Relaxed structures: TaPd2

In TaPd2, one Pd atom in 18 was replaced by Ti, Cr or W. All runs used one cell of 27 atoms, in which the atoms and the lattice relaxed.

Ti substituting for Pd in TaPd2 (Immm), 1 in 18, relaxed in r2SCAN:
{"group": "Imm2", "cell": {"a": 8.493, "b": 11.692, "c": 8.496}, "sites": [["Pd", "2b", 0, 0.5, 0.9959], ["Pd", "4c", 0.1662, 0, 0.5006], ["Pd", "4c", 0.1756, 0, 0.1729], ["Pd", "4d", 0, 0.1621, 0.0015], ["Pd", "4d", 0, 0.1666, 0.6695], ["Pd", "8e", 0.1623, 0.3382, 0.4987], ["Pd", "8e", 0.1676, 0.3295, 0.1666], ["Ta", "2b", 0, 0.5, 0.3106], ["Ta", "4c", 0.1688, 0, 0.8326], ["Ta", "4d", 0, 0.1652, 0.3362], ["Ta", "8e", 0.1647, 0.3301, 0.8389], ["Ti", "2b", 0, 0.5, 0.6503]]}

Ti substituting for Pd in TaPd2 (Immm), 1 in 18, relaxed in PBEsol:
{"group": "Imm2", "cell": {"a": 8.427, "b": 11.676, "c": 8.423}, "sites": [["Pd", "2b", 0, 0.5, 0.9957], ["Pd", "4c", 0.1662, 0, 0.5004], ["Pd", "4c", 0.1751, 0, 0.1723], ["Pd", "4d", 0, 0.1626, 0.0019], ["Pd", "4d", 0, 0.1669, 0.6693], ["Pd", "8e", 0.1628, 0.338, 0.499], ["Pd", "8e", 0.1676, 0.3301, 0.1667], ["Ta", "2b", 0, 0.5, 0.3122], ["Ta", "4c", 0.168, 0, 0.8327], ["Ta", "4d", 0, 0.1655, 0.3359], ["Ta", "8e", 0.1651, 0.3304, 0.8385], ["Ti", "2b", 0, 0.5, 0.6505]]}

Cr substituting for Pd in TaPd2 (Immm), 1 in 18, spin-polarized, relaxed in r2SCAN:
{"group": "Imm2", "cell": {"a": 8.579, "b": 11.603, "c": 8.445}, "sites": [["Cr", "2b", 0, 0.5, 0.6617], ["Pd", "2b", 0, 0.5, 0.9935], ["Pd", "4c", 0.1666, 0, 0.4995], ["Pd", "4c", 0.1704, 0, 0.17], ["Pd", "4d", 0, 0.165, 0.0001], ["Pd", "4d", 0, 0.1661, 0.6686], ["Pd", "8e", 0.164, 0.336, 0.4996], ["Pd", "8e", 0.1668, 0.3321, 0.1671], ["Ta", "2b", 0, 0.5, 0.3228], ["Ta", "4c", 0.1673, 0, 0.8335], ["Ta", "4d", 0, 0.1661, 0.3351], ["Ta", "8e", 0.1672, 0.3311, 0.8353]]}

Cr substituting for Pd in TaPd2 (Immm), 1 in 18, spin-polarized, relaxed in PBEsol:
{"group": "Imm2", "cell": {"a": 8.479, "b": 11.588, "c": 8.382}, "sites": [["Cr", "2b", 0, 0.5, 0.6616], ["Pd", "2b", 0, 0.5, 0.9968], ["Pd", "4c", 0.166, 0, 0.4993], ["Pd", "4c", 0.1714, 0, 0.169], ["Pd", "4d", 0, 0.1652, 0.0001], ["Pd", "4d", 0, 0.1665, 0.6683], ["Pd", "8e", 0.1638, 0.336, 0.4997], ["Pd", "8e", 0.1671, 0.332, 0.1675], ["Ta", "2b", 0, 0.5, 0.3258], ["Ta", "4c", 0.1672, 0, 0.8331], ["Ta", "4d", 0, 0.1662, 0.3343], ["Ta", "8e", 0.1653, 0.3329, 0.8347]]}

W substituting for Pd in TaPd2 (Immm), 1 in 18, relaxed in r2SCAN:
{"group": "Imm2", "cell": {"a": 8.604, "b": 11.531, "c": 8.506}, "sites": [["Pd", "2b", 0, 0.5, 0.0065], ["Pd", "4c", 0.1636, 0, 0.5003], ["Pd", "4c", 0.1668, 0, 0.1679], ["Pd", "4d", 0, 0.1665, 0.9975], ["Pd", "4d", 0, 0.168, 0.669], ["Pd", "8e", 0.165, 0.3355, 0.4971], ["Pd", "8e", 0.1683, 0.3307, 0.1686], ["Ta", "2b", 0, 0.5, 0.3255], ["Ta", "4c", 0.1678, 0, 0.8321], ["Ta", "4d", 0, 0.1661, 0.3332], ["Ta", "8e", 0.1642, 0.3363, 0.8356], ["W", "2b", 0, 0.5, 0.663]]}

W substituting for Pd in TaPd2 (Immm), 1 in 18, relaxed in PBEsol:
{"group": "Imm2", "cell": {"a": 8.486, "b": 11.596, "c": 8.425}, "sites": [["Pd", "2b", 0, 0.5, 0.0048], ["Pd", "4c", 0.1643, 0, 0.5004], ["Pd", "4c", 0.1691, 0, 0.1685], ["Pd", "4d", 0, 0.1655, 0.9988], ["Pd", "4d", 0, 0.1678, 0.6686], ["Pd", "8e", 0.165, 0.3356, 0.4978], ["Pd", "8e", 0.168, 0.331, 0.1679], ["Ta", "2b", 0, 0.5, 0.3248], ["Ta", "4c", 0.1677, 0, 0.8319], ["Ta", "4d", 0, 0.1661, 0.3333], ["Ta", "8e", 0.1645, 0.3349, 0.836], ["W", "2b", 0, 0.5, 0.6607]]}
